Crystal record: Ru4PbSi3 (R3)

Ru4PbSi3 was modelled from Ru4GeSi3 (R3; itself made from RuSi by substitution) by replacing Ge by Pb.

How was it computed?
Structure relaxed by PBEsol in our DFT code. Relaxed separately: the machine-learned potential MACE-MPA-0.

Computing times, on virtual CPUs of a shared Intel Xeon (Granite Rapids) server
Method | k-points | One run
PBEsol (our DFT code) | 5×5×5 | 45 s on 1 CPU
LAK (VASP) | 5×5×5 | not given
MACE-MPA-0 | n/a | under 1 s on 1 CPU
One run is the wall time to compute the 8-atom cell from scratch, at fixed geometry with those k-points, plus any analysis of its bands, orbitals and charges, which differs between methods.

Where are the atoms?
The crystal is trigonal (R3). Its primitive cell in extended XYZ format, in Å:
8
Lattice="3.5061 -0.071 3.3765 0.1572 -4.8656 0 3.5061 -0.071 -3.3765" pbc="T T T"
Si 4.122 -0.896 1.757
Si 3.597 -1.647 -2.287
Si 1.854 -4.143 0.529
Pb 4.699 -3.282 0
Ru 2.801 -4.387 -1.677
Ru 3.681 -3.127 2.564
Ru 2.581 -1.803 0
Ru 5.344 -0.746 -0.888

What is known of its stability?
At 0 K, PBEsol finds no imaginary vibration at the zone centre.

What does the calculation predict?
Property | Method and value
Formation energy (eV/atom) | PBEsol gives −0.259, MACE-MPA-0 gives −0.248
Volume per atom (Å³) | PBEsol gives 14.39, MACE-MPA-0 gives 15.00
Bulk modulus (GPa) | PBEsol gives 194, MACE-MPA-0 gives 152
Highest TO phonon at Γ (cm⁻¹) | PBEsol gives 405, MACE-MPA-0 gives 395

It has no band gap in PBEsol.